Relaxed structures: Ta2NbCN2

In Ta2NbCN2, every Nb atom was replaced by V or Mo. Each began in the structure of Ta2NbCN2, and the atoms and the lattice relaxed within its symmetry.

Ta2NbCN2 (Amm2), relaxed in PBE (CP2K):
{"group": "Amm2", "cell": {"a": 2.919, "b": 9.208, "c": 5.214}, "sites": [["C", "2a", 0, 0, 0.6038], ["N", "4d", 0, 0.1979, 0.1955], ["Nb", "2a", 0, 0, 0.0062], ["Ta", "4e", 0.5, 0.1658, 0.4995]]}

Ta2VCN2 (Amm2), relaxed in PBEsol (our DFT code):
{"group": "Amm2", "cell": {"a": 2.879, "b": 8.962, "c": 5.068}, "sites": [["C", "2a", 0, 0, 0.6265], ["N", "4d", 0, 0.1883, 0.1848], ["Ta", "4e", 0.5, 0.1661, 0.4983], ["V", "2a", 0, 0, 0.0073]]}

Ta2MoCN2 (Amm2), relaxed in PBEsol (our DFT code):
{"group": "Amm2", "cell": {"a": 2.875, "b": 9.088, "c": 5.132}, "sites": [["C", "2a", 0, 0, 0.6144], ["Mo", "2a", 0, 0, 0.004], ["N", "4d", 0, 0.1934, 0.191], ["Ta", "4e", 0.5, 0.1658, 0.4998]]}

Ta2MoCN2 (Amm2), relaxed in PBE (CP2K):
{"group": "Amm2", "cell": {"a": 2.89, "b": 9.15, "c": 5.172}, "sites": [["C", "2a", 0, 0, 0.6123], ["Mo", "2a", 0, 0, 0.0032], ["N", "4d", 0, 0.1945, 0.1923], ["Ta", "4e", 0.5, 0.1657, 0.4999]]}
